Computed properties of Mn2Ge2Se2TeS (Pm)

This crystal was derived from SnGeSeTe (Pm; itself made from GeSe by substitution) by replacing 50% of the Te by S in an ordered pattern, then replacing Sn by Mn.

Method
rVV10: plane-wave DFT (our DFT code), gave the structure
r2SCAN: meta-GGA DFT (VASP), at the rVV10 geometry

Computing times, on virtual CPUs of a shared Intel Xeon (Granite Rapids) server
Method | k-points | One run
rVV10 (our DFT code) | 8×9×3 | 2.3 min on 6 CPUs
r2SCAN (VASP) | 8×9×3 | not given
One run is the wall time to compute the 8-atom cell from scratch, at fixed geometry with those k-points, plus any analysis of its bands, orbitals and charges, which differs between methods.

An atom moved by 1.0 Å as the cell relaxed, so its bonds may not be those that it was built with. The density of states is a broadened average over interpolated bands, and can be 20% or more from the value at the Fermi level itself. The orbitals' densities at the program's own Fermi level add up to more than the rVV10 density of states. Two such values in three are over 10% too low, and some by half. The formation energy's elemental references include antiferromagnetic fcc Mn and the S8 molecule. Bulk Mn2Ge2Se2TeS was computed with parallel spins. At its relaxed geometry under rVV10, the lower of two antiparallel starts ends about 90 meV per magnetic atom lower, so the moment, gap and stability given are not the ground state's. The geometry comes from the rVV10 functional, which tends to make lattice constants too large, by up to about 3%.

Properties
Method | Formation energy (eV/atom) | Spin moment per atom (μB) | Volume per atom (Å³) | Density of states at E_F (states/eV per atom)
rVV10 | −0.186 | 1.22 | 23.12 | 0.21
r2SCAN | n/a | 1.25 | n/a | 0.04

It has no band gap in rVV10, and the states at the Fermi level are mainly Mn d.

Structure
The crystal is monoclinic (Pm). Its primitive cell in POSCAR format:
Mn2Ge2Se2TeS
1.0
-4.0295 0 -0.0419
0 3.9521 0
-0.0838 0 -11.6173
Ge Se Mn S Te
2 2 2 1 1
Direct
0.2624 0 0.1361
0.8101 0.5 0.3657
0.7189 0.5 0.1139
0.2412 0 0.8702
0.7508 0.5 0.8859
0.2491 0 0.6456
0.2176 0 0.3608
0.7498 0.5 0.6217